Relaxed structures: AuAg8

In AuAg8, every Ag atom was replaced by Li or Zn. Each began in the structure of AuAg8, and the atoms and the lattice relaxed within its symmetry.

AuLi8 (I4/mmm), relaxed in PBEsol (GPAW):
{"group": "I4/mmm", "cell": {"a": 8.848, "c": 4.088}, "sites": [["Au", "2a", 0, 0, 0], ["Li", "8h", 0.1536, 0.1536, 0.5], ["Li", "8i", 0, 0.3194, 0]]}

AuZn8 (I4/mmm), relaxed in PBEsol (GPAW):
{"group": "I4/mmm", "cell": {"a": 8.201, "c": 3.831}, "sites": [["Au", "2a", 0, 0, 0], ["Zn", "8h", 0.1701, 0.1701, 0.5], ["Zn", "8i", 0, 0.3369, 0]]}

AuLi8 (I4/mmm), held on the lattice of AuAg8, relaxed in r2SCAN (VASP):
{"group": "I4/mmm", "cell": {"a": 8.733, "c": 4.09}, "sites": [["Au", "2a", 0, 0, 0], ["Li", "8h", 0.1535, 0.1535, 0.5], ["Li", "8i", 0, 0.3196, 0]]}

AuLi8 (I4/mmm), held on the lattice of AuAg8, relaxed in PBEsol (GPAW):
{"group": "I4/mmm", "cell": {"a": 8.62, "c": 4.046}, "sites": [["Au", "2a", 0, 0, 0], ["Li", "8h", 0.1554, 0.1554, 0.5], ["Li", "8i", 0, 0.3212, 0]]}
